Relaxed structures: Y2Sc3GaN6

In Y2Sc3GaN6, every Y atom was replaced by In, La or Lu. Each began in the structure of Y2Sc3GaN6, and the atoms and the lattice relaxed within its symmetry.

Y2Sc3GaN6 (Pm), relaxed in PBEsol (VASP):
{"group": "Pm", "cell": {"a": 5.651, "b": 3.226, "c": 7.881, "beta": 91.09}, "sites": [["Ga", "1b", 0.4873, 0.5, 0.0006], ["N", "1a", 0.0035, 0, 0.5103], ["N", "1a", 0.3419, 0, 0.8396], ["N", "1a", 0.6581, 0, 0.1451], ["N", "1b", 0.159, 0.5, 0.1537], ["N", "1b", 0.5029, 0.5, 0.5137], ["N", "1b", 0.8481, 0.5, 0.8281], ["Sc", "1a", 0.6688, 0, 0.6788], ["Sc", "1a", 0.9972, 0, 0.9911], ["Sc", "1b", 0.1717, 0.5, 0.6758], ["Y", "1a", 0.3314, 0, 0.3321], ["Y", "1b", 0.8299, 0.5, 0.331]]}

Y2Sc3GaN6 (Pm), relaxed in r2SCAN (VASP):
{"group": "Pm", "cell": {"a": 5.694, "b": 3.247, "c": 7.943, "beta": 91.11}, "sites": [["Ga", "1b", 0.4826, 0.5, 0.0022], ["N", "1a", 0.0044, 0, 0.5096], ["N", "1a", 0.343, 0, 0.8408], ["N", "1a", 0.6573, 0, 0.145], ["N", "1b", 0.1609, 0.5, 0.153], ["N", "1b", 0.5035, 0.5, 0.5131], ["N", "1b", 0.8493, 0.5, 0.8275], ["Sc", "1a", 0.669, 0, 0.6793], ["Sc", "1a", 0.996, 0, 0.9907], ["Sc", "1b", 0.1717, 0.5, 0.6755], ["Y", "1a", 0.3321, 0, 0.3322], ["Y", "1b", 0.8303, 0.5, 0.331]]}

In2Sc3GaN6 (Pm), relaxed in HSE06 (VASP):
{"group": "Pm", "cell": {"a": 5.545, "b": 3.192, "c": 7.766, "beta": 90.41}, "sites": [["Ga", "1b", 0.5068, 0.5, 0.9905], ["In", "1a", 0.3332, 0, 0.3297], ["In", "1b", 0.8298, 0.5, 0.3351], ["N", "1a", 0.0005, 0, 0.5095], ["N", "1a", 0.3396, 0, 0.8379], ["N", "1a", 0.652, 0, 0.15], ["N", "1b", 0.1624, 0.5, 0.1606], ["N", "1b", 0.5009, 0.5, 0.5086], ["N", "1b", 0.8356, 0.5, 0.8342], ["Sc", "1a", 0.0022, 0, 0.0026], ["Sc", "1a", 0.6679, 0, 0.6717], ["Sc", "1b", 0.1692, 0.5, 0.6697]]}

In2Sc3GaN6 (Pm), relaxed in PBEsol (VASP):
{"group": "Pm", "cell": {"a": 5.541, "b": 3.189, "c": 7.743, "beta": 90.45}, "sites": [["Ga", "1b", 0.5072, 0.5, 0.9889], ["In", "1a", 0.3328, 0, 0.3301], ["In", "1b", 0.8296, 0.5, 0.3356], ["N", "1a", 0.0007, 0, 0.5111], ["N", "1a", 0.3391, 0, 0.8372], ["N", "1a", 0.6504, 0, 0.1484], ["N", "1b", 0.1608, 0.5, 0.16], ["N", "1b", 0.5013, 0.5, 0.5102], ["N", "1b", 0.8374, 0.5, 0.8336], ["Sc", "1a", 0.0026, 0, 0.0029], ["Sc", "1a", 0.6688, 0, 0.6717], ["Sc", "1b", 0.1693, 0.5, 0.6704]]}

La2Sc3GaN6 (Pm), relaxed in PBEsol (VASP):
{"group": "Pm", "cell": {"a": 5.857, "b": 3.275, "c": 8.169, "beta": 91.74}, "sites": [["Ga", "1b", 0.4706, 0.5, 0.0026], ["La", "1a", 0.3387, 0, 0.3363], ["La", "1b", 0.8265, 0.5, 0.3328], ["N", "1a", 0.0141, 0, 0.5122], ["N", "1a", 0.3372, 0, 0.8385], ["N", "1a", 0.6535, 0, 0.1183], ["N", "1b", 0.1538, 0.5, 0.1428], ["N", "1b", 0.5069, 0.5, 0.5373], ["N", "1b", 0.8642, 0.5, 0.8206], ["Sc", "1a", 0.6636, 0, 0.6935], ["Sc", "1a", 0.9947, 0, 0.982], ["Sc", "1b", 0.1762, 0.5, 0.6831]]}

La2Sc3GaN6 (Pm), relaxed in r2SCAN (VASP):
{"group": "Pm", "cell": {"a": 5.911, "b": 3.299, "c": 8.237, "beta": 91.8}, "sites": [["Ga", "1b", 0.466, 0.5, 0.0041], ["La", "1a", 0.3373, 0, 0.3371], ["La", "1b", 0.828, 0.5, 0.3324], ["N", "1a", 0.0144, 0, 0.5131], ["N", "1a", 0.3391, 0, 0.8391], ["N", "1a", 0.6519, 0, 0.1209], ["N", "1b", 0.1565, 0.5, 0.1407], ["N", "1b", 0.5084, 0.5, 0.5344], ["N", "1b", 0.8649, 0.5, 0.8203], ["Sc", "1a", 0.6645, 0, 0.6929], ["Sc", "1a", 0.9941, 0, 0.9818], ["Sc", "1b", 0.1749, 0.5, 0.6832]]}

Lu2Sc3GaN6 (Pm), relaxed in PBEsol (VASP):
{"group": "Pm", "cell": {"a": 5.573, "b": 3.196, "c": 7.802, "beta": 90.89}, "sites": [["Ga", "1b", 0.4977, 0.5, 0.9976], ["Lu", "1a", 0.3314, 0, 0.331], ["Lu", "1b", 0.8298, 0.5, 0.3315], ["N", "1a", 0.0014, 0, 0.5074], ["N", "1a", 0.3416, 0, 0.8397], ["N", "1a", 0.6591, 0, 0.1511], ["N", "1b", 0.1589, 0.5, 0.1591], ["N", "1b", 0.5004, 0.5, 0.5082], ["N", "1b", 0.8415, 0.5, 0.8309], ["Sc", "1a", 0.6683, 0, 0.6752], ["Sc", "1a", 0.9996, 0, 0.9951], ["Sc", "1b", 0.1705, 0.5, 0.6733]]}

Lu2Sc3GaN6 (Pm), relaxed in r2SCAN (VASP):
{"group": "Pm", "cell": {"a": 5.609, "b": 3.218, "c": 7.859, "beta": 90.8}, "sites": [["Ga", "1b", 0.4979, 0.5, 0.9976], ["Lu", "1a", 0.3318, 0, 0.3306], ["Lu", "1b", 0.8301, 0.5, 0.3315], ["N", "1a", 0.0013, 0, 0.5072], ["N", "1a", 0.3418, 0, 0.8401], ["N", "1a", 0.6588, 0, 0.1508], ["N", "1b", 0.1604, 0.5, 0.1588], ["N", "1b", 0.5003, 0.5, 0.5081], ["N", "1b", 0.84, 0.5, 0.8316], ["Sc", "1a", 0.6676, 0, 0.6755], ["Sc", "1a", 0.9996, 0, 0.9951], ["Sc", "1b", 0.1703, 0.5, 0.673]]}

La2Sc3GaN6 (Pm), held on the lattice of Y2Sc3GaN6, relaxed in HSE06 (VASP):
{"group": "Pm", "cell": {"a": 5.671, "b": 3.237, "c": 7.919, "beta": 91.02}, "sites": [["Ga", "1b", 0.5178, 0.5, 0.9827], ["La", "1a", 0.3394, 0, 0.327], ["La", "1b", 0.8185, 0.5, 0.3323], ["N", "1a", 0.003, 0, 0.5196], ["N", "1a", 0.3381, 0, 0.8414], ["N", "1a", 0.6611, 0, 0.1173], ["N", "1b", 0.1467, 0.5, 0.1507], ["N", "1b", 0.4951, 0.5, 0.5405], ["N", "1b", 0.8423, 0.5, 0.8312], ["Sc", "1a", 0.003, 0, 0.9862], ["Sc", "1a", 0.6622, 0, 0.6889], ["Sc", "1b", 0.1728, 0.5, 0.682]]}

La2Sc3GaN6 (Pm), held on the lattice of Y2Sc3GaN6, relaxed in PBEsol (VASP):
{"group": "Pm", "cell": {"a": 5.651, "b": 3.226, "c": 7.881, "beta": 91.09}, "sites": [["Ga", "1b", 0.5163, 0.5, 0.982], ["La", "1a", 0.3409, 0, 0.3277], ["La", "1b", 0.8139, 0.5, 0.3313], ["N", "1a", 0.0037, 0, 0.5181], ["N", "1a", 0.3366, 0, 0.8413], ["N", "1a", 0.6618, 0, 0.1137], ["N", "1b", 0.145, 0.5, 0.1524], ["N", "1b", 0.4964, 0.5, 0.5449], ["N", "1b", 0.8463, 0.5, 0.8306], ["Sc", "1a", 0.0037, 0, 0.9861], ["Sc", "1a", 0.6628, 0, 0.69], ["Sc", "1b", 0.1726, 0.5, 0.682]]}

La2Sc3GaN6 (Pm), held on the lattice of Y2Sc3GaN6, relaxed in r2SCAN (VASP):
{"group": "Pm", "cell": {"a": 5.694, "b": 3.246, "c": 7.943, "beta": 91.12}, "sites": [["Ga", "1b", 0.5201, 0.5, 0.981], ["La", "1a", 0.3393, 0, 0.3262], ["La", "1b", 0.8171, 0.5, 0.3323], ["N", "1a", 0.003, 0, 0.5204], ["N", "1a", 0.3383, 0, 0.8418], ["N", "1a", 0.6611, 0, 0.116], ["N", "1b", 0.1445, 0.5, 0.1515], ["N", "1b", 0.4952, 0.5, 0.5418], ["N", "1b", 0.8428, 0.5, 0.8316], ["Sc", "1a", 0.0033, 0, 0.9863], ["Sc", "1a", 0.6623, 0, 0.6889], ["Sc", "1b", 0.1729, 0.5, 0.6822]]}
